Orthorhombic TiV3O8 from first principles

The starting structure is that of VO2 (P4_2/mnm), with 1/4 of the V replaced by Ti in one ordered arrangement.

How was it computed?
Structure relaxed by PBEsol in the program VASP. Also run on that structure: r2SCAN (VASP). Relaxed separately: the machine-learned potential PET-OMat-S.

Computing times, on virtual CPUs of a shared server
Method | k-points | One run
PBEsol (VASP) | 11×5×5 | 2.2 min on 8 CPUs
r2SCAN (VASP) | 11×5×5 | 12 min on 2 CPUs
PET-OMat-S | n/a | under 1 s on 1 CPU
One run is the wall time to compute the 12-atom cell from scratch, at fixed geometry with those k-points, plus any analysis of its bands, orbitals and charges, which differs between methods.

The density of states is a broadened average over interpolated bands, and can be 20% or more from the value at the Fermi level itself. PBEsol often misses the gap of magnetic compounds like this one. The spins were started parallel, and another order may lie lower.

What does the calculation predict?
Formation energy (eV/atom): PBEsol gives −2.617
Spin moment per atom (μB): PBEsol gives 0.25, r2SCAN gives 0.25
Volume per atom (Å³): PBEsol gives 9.84, PET-OMat-S gives 10.40
Bulk modulus (GPa): PET-OMat-S gives 224
Density of states within 0.4 eV of E_F (states/eV per atom): PBEsol gives 0.50, r2SCAN gives 0.42

It has no band gap in PBEsol, and the states at the Fermi level are mainly V d.

What is known of its stability?
At 0 K, PET-OMat-S finds it unstable, with imaginary vibration at the zone centre (down to 92i cm⁻¹).

Where are the atoms?
data_TiV3O8
_symmetry_space_group_name_H-M 'Pmmm'
_symmetry_Int_Tables_number 47
_cell_length_a 2.846
_cell_length_b 6.426
_cell_length_c 6.46
_cell_angle_alpha 90
_cell_angle_beta 90
_cell_angle_gamma 90
loop_
_atom_site_label
_atom_site_fract_x
_atom_site_fract_y
_atom_site_fract_z
O1 0 0 0.3009
O2 0.5 0.2989 0.5
O3 0 0.5 0.1948
O4 0.5 0.1996 0
Ti1 0 0.5 0.5
V1 0 0 0
V2 0.5 0 0.5
V3 0.5 0.5 0